Relaxed structures: Ta3MoAsP3

The amount of V in Ta3MoAsP3 was varied, by putting it in place of one Mo atom in cells of 48 and 32 atoms. In each cell the atoms and the lattice relaxed.

Ta3MoAsP3 (Amm2), relaxed in PBEsol:
{"group": "Amm2", "cell": {"a": 3.297, "b": 6.599, "c": 11.419}, "sites": [["As", "2b", 0.5, 0, 0.0026], ["Mo", "2a", 0, 0, 0.1725], ["P", "2b", 0.5, 0, 0.5003], ["P", "4e", 0.5, 0.2472, 0.2486], ["Ta", "2a", 0, 0, 0.6671], ["Ta", "4d", 0, 0.2421, 0.4135]]}

Ta3MoAsP3 (Amm2), relaxed in HSE06:
{"group": "Amm2", "cell": {"a": 3.291, "b": 6.633, "c": 11.468}, "sites": [["As", "2b", 0.5, 0, 0.0032], ["Mo", "2a", 0, 0, 0.1725], ["P", "2b", 0.5, 0, 0.5002], ["P", "4e", 0.5, 0.2464, 0.2484], ["Ta", "2a", 0, 0, 0.6672], ["Ta", "4d", 0, 0.242, 0.4134]]}

Ta3MoAsP3 (Amm2), relaxed in HISS:
{"group": "Amm2", "cell": {"a": 3.278, "b": 6.613, "c": 11.433}, "sites": [["As", "2b", 0.5, 0, 0.0033], ["Mo", "2a", 0, 0, 0.1724], ["P", "2b", 0.5, 0, 0.5002], ["P", "4e", 0.5, 0.2462, 0.2483], ["Ta", "2a", 0, 0, 0.6672], ["Ta", "4d", 0, 0.2422, 0.4135]]}

V substituting for Mo in Ta3MoAsP3 (Amm2), 16.7% V, relaxed in r2SCAN:
{"group": "C2", "cell": {"a": 14.77, "b": 11.528, "c": 9.37, "beta": 107.91}, "sites": [["As", "4c", 0.0827, 0.0052, 0.9176], ["As", "4c", 0.0833, 0.5024, 0.417], ["As", "4c", 0.2498, 0.5023, 0.2502], ["Mo", "2b", 0, 0.6726, 0.5], ["Mo", "4c", 0.1666, 0.6725, 0.3334], ["Mo", "4c", 0.1668, 0.1724, 0.8333], ["P", "4c", 0.0006, 0.7487, 0.2516], ["P", "4c", 0.0015, 0.2474, 0.7548], ["P", "4c", 0.0831, 0.0004, 0.4167], ["P", "4c", 0.0836, 0.4999, 0.9169], ["P", "4c", 0.164, 0.2476, 0.0796], ["P", "4c", 0.1657, 0.749, 0.5818], ["P", "4c", 0.1673, 0.7488, 0.085], ["P", "4c", 0.1676, 0.2488, 0.5848], ["P", "4c", 0.25, 0.0002, 0.2495], ["Ta", "2a", 0, 0.6669, 0], ["Ta", "2b", 0, 0.1678, 0.5], ["Ta", "4c", 0.0805, 0.4134, 0.1612], ["Ta", "4c", 0.0809, 0.9137, 0.6624], ["Ta", "4c", 0.0858, 0.4129, 0.6721], ["Ta", "4c", 0.086, 0.9136, 0.1722], ["Ta", "4c", 0.1667, 0.1667, 0.3333], ["Ta", "4c", 0.1671, 0.6674, 0.8337], ["Ta", "4c", 0.2473, 0.9136, 0.4945], ["Ta", "4c", 0.2479, 0.413, 0.9957], ["V", "2a", 0, 0.1724, 0]]}

V substituting for Mo in Ta3MoAsP3 (Amm2), 16.7% V, relaxed in PBEsol:
{"group": "C2", "cell": {"a": 14.738, "b": 11.413, "c": 9.32, "beta": 108.46}, "sites": [["As", "4c", 0.0826, 0.0056, 0.9177], ["As", "4c", 0.0833, 0.5025, 0.417], ["As", "4c", 0.2498, 0.5025, 0.2502], ["Mo", "2b", 0, 0.6726, 0.5], ["Mo", "4c", 0.1666, 0.6724, 0.3334], ["Mo", "4c", 0.1669, 0.1724, 0.8332], ["P", "4c", 0.0006, 0.7486, 0.2516], ["P", "4c", 0.0016, 0.2472, 0.7552], ["P", "4c", 0.0831, 0.0005, 0.4167], ["P", "4c", 0.0836, 0.5, 0.9169], ["P", "4c", 0.1637, 0.2475, 0.0794], ["P", "4c", 0.1657, 0.749, 0.5817], ["P", "4c", 0.1673, 0.7487, 0.0851], ["P", "4c", 0.1677, 0.2488, 0.5849], ["P", "4c", 0.2499, 0.0002, 0.2494], ["Ta", "2a", 0, 0.6667, 0], ["Ta", "2b", 0, 0.1677, 0.5], ["Ta", "4c", 0.0805, 0.4135, 0.1614], ["Ta", "4c", 0.0809, 0.9138, 0.6625], ["Ta", "4c", 0.0858, 0.4129, 0.672], ["Ta", "4c", 0.0859, 0.9136, 0.172], ["Ta", "4c", 0.1667, 0.1667, 0.3333], ["Ta", "4c", 0.1671, 0.6673, 0.8337], ["Ta", "4c", 0.2473, 0.9137, 0.4946], ["Ta", "4c", 0.248, 0.4131, 0.9958], ["V", "2a", 0, 0.1724, 0]]}

V substituting for Mo in Ta3MoAsP3 (Amm2), 16.7% V, relaxed in HSE06:
{"group": "C2", "cell": {"a": 14.727, "b": 11.467, "c": 9.332, "beta": 108.1}, "sites": [["As", "4c", 0.0826, 0.0061, 0.9177], ["As", "4c", 0.0833, 0.503, 0.417], ["As", "4c", 0.2498, 0.5029, 0.2501], ["Mo", "2b", 0, 0.6724, 0.5], ["Mo", "4c", 0.1666, 0.6723, 0.3334], ["Mo", "4c", 0.1669, 0.1722, 0.8332], ["P", "4c", 0.0009, 0.7485, 0.2522], ["P", "4c", 0.0019, 0.247, 0.7557], ["P", "4c", 0.0831, 0.0003, 0.4167], ["P", "4c", 0.0836, 0.4999, 0.9169], ["P", "4c", 0.1634, 0.2473, 0.0787], ["P", "4c", 0.1654, 0.7488, 0.5812], ["P", "4c", 0.1675, 0.7486, 0.0856], ["P", "4c", 0.1679, 0.2486, 0.5853], ["P", "4c", 0.25, 0.0001, 0.2495], ["Ta", "2a", 0, 0.6667, 0], ["Ta", "2b", 0, 0.1677, 0.5], ["Ta", "4c", 0.0805, 0.4135, 0.1613], ["Ta", "4c", 0.081, 0.9138, 0.6626], ["Ta", "4c", 0.0858, 0.413, 0.6719], ["Ta", "4c", 0.0859, 0.9138, 0.172], ["Ta", "4c", 0.1667, 0.1666, 0.3332], ["Ta", "4c", 0.1671, 0.6673, 0.8337], ["Ta", "4c", 0.2474, 0.9138, 0.4947], ["Ta", "4c", 0.248, 0.4131, 0.9958], ["V", "2a", 0, 0.1723, 0]]}

V substituting for Mo in Ta3MoAsP3 (Amm2), 16.7% V, relaxed in HISS:
{"group": "C2", "cell": {"a": 14.671, "b": 11.431, "c": 9.299, "beta": 108.07}, "sites": [["As", "4c", 0.0825, 0.0063, 0.9177], ["As", "4c", 0.0832, 0.5032, 0.417], ["As", "4c", 0.2497, 0.503, 0.2501], ["Mo", "2b", 0, 0.6723, 0.5], ["Mo", "4c", 0.1666, 0.6722, 0.3334], ["Mo", "4c", 0.1669, 0.1722, 0.8331], ["P", "4c", 0.001, 0.7484, 0.2523], ["P", "4c", 0.0021, 0.2469, 0.7561], ["P", "4c", 0.0831, 0.0003, 0.4167], ["P", "4c", 0.0836, 0.4998, 0.9169], ["P", "4c", 0.1633, 0.2472, 0.0784], ["P", "4c", 0.1653, 0.7487, 0.5811], ["P", "4c", 0.1676, 0.7485, 0.0858], ["P", "4c", 0.168, 0.2485, 0.5854], ["P", "4c", 0.2499, 0.0001, 0.2495], ["Ta", "2a", 0, 0.6667, 0], ["Ta", "2b", 0, 0.1677, 0.5], ["Ta", "4c", 0.0805, 0.4135, 0.1614], ["Ta", "4c", 0.0811, 0.9139, 0.6628], ["Ta", "4c", 0.0857, 0.413, 0.6718], ["Ta", "4c", 0.0858, 0.9138, 0.1719], ["Ta", "4c", 0.1666, 0.1666, 0.3331], ["Ta", "4c", 0.1672, 0.6674, 0.8337], ["Ta", "4c", 0.2474, 0.9138, 0.4948], ["Ta", "4c", 0.2481, 0.4132, 0.9959], ["V", "2a", 0, 0.1723, 0]]}

V substituting for Mo in Ta3MoAsP3 (Amm2), 25% V, relaxed in r2SCAN:
32
Lattice="3.2979 -3.3258 5.7591 -3.2979 3.3258 5.7591 -6.5958 -6.6515 0" pbc="T T T"
Ta -3.298 -3.326 1.93
V 0 0 1.985
P -4.959 -8.274 2.851
P -4.959 -5.031 2.852
P -1.637 -1.621 2.852
P -1.637 1.623 2.851
Ta -3.301 -8.262 4.758
Ta -6.599 -5.035 4.764
Ta -3.301 -5.041 4.757
Ta 0.003 -5.033 4.766
Ta -6.599 -1.618 4.766
Ta -3.295 -1.611 4.757
Ta 0.003 -1.616 4.764
Ta -3.294 1.61 4.758
P -4.951 -6.652 5.76
P -1.649 -6.653 5.761
As -8.261 -3.325 5.818
As -4.943 -3.325 5.786
As -1.653 -3.327 5.786
As 1.665 -3.327 5.818
P -4.947 0.001 5.761
P -1.645 0.001 5.76
Ta -3.298 -6.653 7.679
Mo -6.594 -3.328 7.744
Mo -3.298 -3.326 7.747
Mo -0.001 -3.324 7.744
Ta -3.297 0.001 7.679
Ta 0 0 7.689
P -4.945 -4.976 8.627
P -1.652 -4.973 8.627
P -4.943 -1.678 8.627
P -1.651 -1.676 8.627

V substituting for Mo in Ta3MoAsP3 (Amm2), 25% V, relaxed in PBEsol:
32
Lattice="3.2975 -3.2903 5.7023 -3.2975 3.2903 5.7023 -6.595 -6.5806 0" pbc="T T T"
Ta -3.298 -3.29 1.91
V 0 0 1.965
P -4.96 -8.183 2.821
P -4.961 -4.98 2.822
P -1.634 -1.6 2.822
P -1.635 1.602 2.821
Ta -3.301 -8.174 4.711
Ta -6.599 -4.979 4.718
Ta -3.301 -4.987 4.71
Ta 0.004 -4.979 4.72
Ta -6.599 -1.602 4.72
Ta -3.294 -1.594 4.71
Ta 0.004 -1.601 4.718
Ta -3.294 1.594 4.711
P -4.95 -6.581 5.703
P -1.649 -6.581 5.705
As -4.941 -3.289 5.73
As -1.654 -3.292 5.73
P -4.946 0.001 5.705
P -1.645 0.001 5.703
As -8.262 -3.289 5.765
As 1.667 -3.292 5.765
Ta -3.298 -6.582 7.602
Ta -3.297 0.001 7.602
Ta 0 0 7.612
Mo -6.592 -3.292 7.667
Mo -3.298 -3.29 7.67
Mo -0.003 -3.289 7.667
P -4.944 -4.922 8.541
P -1.652 -4.92 8.542
P -4.943 -1.661 8.542
P -1.651 -1.659 8.541

V substituting for Mo in Ta3MoAsP3 (Amm2), 25% V, relaxed in HSE06:
32
Lattice="3.2921 -3.3061 5.7257 -3.2921 3.3061 5.7257 -6.5842 -6.6122 0" pbc="T T T"
Ta -3.292 -3.306 1.917
V 0 0 1.973
P -4.951 -8.216 2.83
P -4.951 -5.01 2.831
P -1.633 -1.602 2.831
P -1.633 1.604 2.83
Ta -3.296 -8.215 4.732
Ta -6.588 -5.004 4.739
Ta -3.295 -5.01 4.73
Ta 0.003 -5.001 4.74
Ta -6.588 -1.611 4.74
Ta -3.289 -1.603 4.73
Ta 0.003 -1.608 4.739
Ta -3.289 1.603 4.732
P -4.942 -6.613 5.726
P -1.646 -6.613 5.727
P -4.938 0.001 5.727
P -1.642 0.001 5.726
As -8.248 -3.305 5.794
As -4.933 -3.305 5.759
As -1.651 -3.307 5.759
As 1.664 -3.307 5.794
Ta -3.293 -6.614 7.633
Ta -3.292 0.002 7.633
Ta 0 0 7.644
Mo -6.581 -3.308 7.698
Mo -3.292 -3.306 7.7
Mo -0.003 -3.304 7.698
P -4.935 -4.942 8.574
P -1.65 -4.939 8.574
P -4.934 -1.673 8.574
P -1.649 -1.671 8.574

V substituting for Mo in Ta3MoAsP3 (Amm2), 25% V, relaxed in HISS:
32
Lattice="3.2792 -3.2957 5.7068 -3.2792 3.2957 5.7068 -6.5583 -6.5913 0" pbc="T T T"
Ta -3.279 -3.296 1.911
V 0 0 1.966
P -4.932 -8.187 2.819
P -4.932 -4.998 2.82
P -1.626 -1.594 2.82
P -1.626 1.596 2.819
Ta -3.283 -8.19 4.716
Ta -6.562 -4.987 4.723
Ta -3.283 -4.992 4.714
Ta 0.004 -4.984 4.725
Ta -6.562 -1.608 4.725
Ta -3.276 -1.599 4.714
Ta 0.004 -1.605 4.723
Ta -3.276 1.599 4.716
P -4.923 -6.592 5.706
P -1.639 -6.593 5.708
As -4.914 -3.295 5.741
As -1.644 -3.296 5.741
P -4.919 0.001 5.708
P -1.636 0.001 5.706
As -8.217 -3.295 5.778
As 1.659 -3.297 5.778
Ta -3.28 -6.594 7.609
Ta -3.279 0.003 7.609
Ta 0 0 7.619
Mo -6.554 -3.297 7.671
Mo -3.279 -3.296 7.674
Mo -0.004 -3.294 7.671
P -4.915 -4.925 8.545
P -1.644 -4.922 8.545
P -4.914 -1.669 8.545
P -1.643 -1.667 8.545
